InSbP2O8 (C2/m)

InSbP2O8 was derived from InTaP2O8 (C2/m) by replacing Ta by Sb.

The geometry is from HSE06 (VASP, 520 eV cutoff) under symmetry constraints. Values from r2SCAN (VASP) and the machine-learned potential SevenNet-0 follow a separate relaxation.

Computing times, on virtual CPUs of a shared Intel Xeon server
Method | k-points | One run
HSE06 (VASP) | 3×3×2 | 7.7 min on 6 CPUs
r2SCAN (VASP) | 6×6×3 | 5.2 min on 1 CPU
mBJ (VASP) | 6×6×3 | 4.2 min on 2 CPUs
r2SCANh (VASP) | 3×3×2 | 2.7 min on 6 CPUs
HSE06+BSE (VASP) | 6×6×3 | 18 min on 16 CPUs
SevenNet-0 | n/a | under 1 s on 1 CPU
One run is the wall time to compute the 12-atom cell from scratch, at fixed geometry with those k-points, plus any analysis of its bands, orbitals and charges, which differs between methods. Semilocal runs correct the energies, forces and stresses of HSE06 (VASP) for a coarse k-mesh, and a single run's time leaves them out. The time of a method with +BSE in its name includes its semilocal bands and screening, but not the run whose gap it borrows.

Spin-orbit coupling is left out of the properties listed below, though the crystal holds Sb. The formation energy's elemental references include orthorhombic P. Optical values are for the mean permittivity over polarisations, from direct transitions, broadened by 0.1 eV or more, and lack excitons, local fields and phonons. They have a k-mesh of their own (10×10×6), which can leave them a few per cent off. For HSE06 they come from its own bands, often on a coarser mesh. The onset of absorption is not the band gap. In tests on known crystals, it was typically 23% too low in PBEsol and 8% too low in r2SCAN, but 9% too high with the hybrid HSE06. In tests on transparent crystals, the index at 589 nm was typically 11% too high in PBEsol and 6% too high in r2SCAN, and 3 or 4% off with the hybrid HSE06. The HSE06 k-mesh is coarse, which can put its gap about 0.05 eV off.

{"space_group": "C2/m (No. 12)", "abc_angstrom": [8.235, 5.187, 8.631], "angles": [90, 92.01, 90], "sites": [["O", "4i", 0.2316, 0, 0.5522], ["O", "4i", 0.7024, 0, 0.1535], ["O", "8j", 0.0314, 0.2602, 0.3389], ["P", "4i", 0.6413, 0, 0.3117], ["In", "2a", 0, 0, 0], ["Sb", "2c", 0, 0, 0.5]]}

Property | HSE06 | r2SCAN | SevenNet-0
Band gap (eV) | 3.47 | 2.43 | n/a
Formation energy (eV/atom) | −1.900 | −1.983 | −1.820
Volume per atom (Å³) | 15.35 | 14.79 | 15.07
Onset of strong absorption (10 per μm), in eV | 5.51 | 4.70 | n/a
Reflectance at 589 nm (%) | 6.8 | 9.1 | n/a
Refractive index at 589 nm | 1.70 | 1.87 | n/a

In HSE06 the gap is indirect; the valence edge is mainly In s and O p; the conduction edge is mainly Sb s, O p and O s. In GPAW, PBEsol gives a band gap of 1.89 eV (while in VASP it gives 1.74 eV). PBEsol in the program VASP disagrees on the reflectance at 589 nm, giving 15.4%. Excitons were added by the Bethe-Salpeter equation (HSE06+BSE, in VASP), on r2SCAN bands moved rigidly to the gap of HSE06. In tests, such excitons' binding energies lay 10 to 90% above those of published calculations. The ions are held still. In a polar crystal their screening weakens the real binding, at times severalfold if it is well under 1 eV. The equation's k-mesh and limited bands can put its refractive index 5% off, or 10% near the absorption edge. HSE06's gap is often 1 to 3 eV too narrow in a wide-gap crystal, and about 1 eV in a thin film, which puts the excitons too low by as much, and an index up to 15% too high. In HSE06+BSE, the lowest direct exciton's binding energy is 0.79 eV and the mean refractive index at 589 nm is 1.93. The binding energy counts from the smallest direct gap, and that exciton is dark or weak.

At 0 K, SevenNet-0 finds it unstable, with imaginary vibration at the zone centre (down to 34i cm⁻¹).